Relaxed structures: ZnGeO3

In ZnGeO3, one Ge atom in 8 was replaced by Si, In or Sb. All runs used one cell of 40 atoms, in which the atoms and the lattice relaxed.

Si substituting for Ge in ZnGeO3 (R-3), 1 in 8, relaxed in PBEsol:
{"group": "R3", "cell": {"a": 9.91, "c": 13.825}, "sites": [["Ge", "3a", 0, 0, 0.1565], ["Ge", "9b", 0.166, 0.3337, 0.1775], ["Ge", "9b", 0.1681, 0.8306, 0.49], ["O", "9b", 0.0091, 0.8175, 0.578], ["O", "9b", 0.0093, 0.3206, 0.5782], ["O", "9b", 0.0131, 0.8541, 0.2438], ["O", "9b", 0.0206, 0.1746, 0.0899], ["O", "9b", 0.0217, 0.6753, 0.0895], ["O", "9b", 0.1512, 0.4786, 0.091], ["O", "9b", 0.152, 0.0121, 0.758], ["O", "9b", 0.163, 0.145, 0.9053], ["Si", "3a", 0, 0, 0.8398], ["Zn", "3a", 0, 0, 0.3679], ["Zn", "3a", 0, 0, 0.6311], ["Zn", "9b", 0.0029, 0.5002, 0.3686], ["Zn", "9b", 0.0049, 0.5047, 0.6316]]}

Sb substituting for Ge in ZnGeO3 (R-3), 1 in 8, relaxed in PBEsol:
{"group": "R3", "cell": {"a": 10.091, "c": 13.918}, "sites": [["Ge", "3a", 0, 0, 0.1555], ["Ge", "9b", 0.0017, 0.5015, 0.8431], ["Ge", "9b", 0.0095, 0.5044, 0.1558], ["O", "9b", 0.0046, 0.8218, 0.575], ["O", "9b", 0.0066, 0.318, 0.5747], ["O", "9b", 0.0148, 0.8568, 0.2427], ["O", "9b", 0.022, 0.6738, 0.0907], ["O", "9b", 0.0226, 0.1743, 0.0893], ["O", "9b", 0.1557, 0.4782, 0.0879], ["O", "9b", 0.1668, 0.692, 0.5829], ["O", "9b", 0.1672, 0.0173, 0.7559], ["Sb", "3a", 0, 0, 0.8501], ["Zn", "3a", 0, 0, 0.3671], ["Zn", "3a", 0, 0, 0.6273], ["Zn", "9b", 0.1662, 0.8309, 0.7028], ["Zn", "9b", 0.1675, 0.3414, 0.9659]]}
